Monoclinic Sn4Ge4SeTe7 from first principles

The starting structure is that of GeTe (Fm-3m), with 1/8 of the Te replaced by Se and 1/2 of the Ge replaced by Sn in one ordered arrangement.

Method
Structure relaxed by r2SCAN in the program VASP. Also run on that structure: the hybrid HSE06@PBE (GPAW). Relaxed separately: PBEsol (VASP).

Computing times, on virtual CPUs of a shared Intel Xeon server
Method | k-points | One run
r2SCAN (VASP) | 6×4×6 | not given
r2SCAN (GPAW) | 6×4×6 | 57 min on 8 CPUs
PBEsol (VASP) | 6×4×6 | not given
mBJ (VASP) | 6×4×6 | not given
HSE06@PBE (GPAW) | 4×2×4 | 27 min on 8 CPUs
One run is the wall time to compute the 16-atom cell from scratch, at fixed geometry with those k-points, plus any analysis of its bands, orbitals and charges, which differs between methods.

Spin-orbit coupling is left out of the properties listed below, though the crystal holds Te.

Properties
Property | Method and value
Band gap (eV) | r2SCAN gives 0.44, HSE06@PBE gives 0.52, PBEsol gives 0.17
Formation energy (eV/atom) | r2SCAN gives −0.151, PBEsol gives −0.189
Volume per atom (Å³) | r2SCAN gives 30.28, PBEsol gives 28.38
Harmonic-mean hole mass (m_e) | r2SCAN gives 0.15

In r2SCAN the gap is indirect; the valence edge is mainly Te p and Sn s; the conduction edge is mainly Sn p, Ge p and Te s.

Stability
At 0 K, the machine-learned potential PET-MAD-S 1.6 finds no imaginary vibration in a supercell of 32 atoms.

Structure
The crystal is monoclinic (Cm). Its primitive cell in extended XYZ format, in Å:
16
Lattice="-4.3079 0 0 0 -7.5046 -0.0116 2.1539 1.2259 14.9891" pbc="T T T"
Ge 0 -2.502 14.813
Ge 0 -2.713 3.439
Ge 0 -0.003 10.952
Ge 0 -5.055 7.149
Se 0 -4.897 2.082
Sn 0 -7.493 -0.01
Sn -2.154 -1.229 7.368
Sn -2.154 -6.152 3.503
Sn -2.154 -3.75 11.19
Te -2.154 -1.428 2.089
Te 0 0.074 5.701
Te -2.154 -6.305 9.526
Te 0 -4.97 13.334
Te -2.154 -3.827 5.756
Te 0 -2.43 9.539
Te -2.154 -1.301 13.385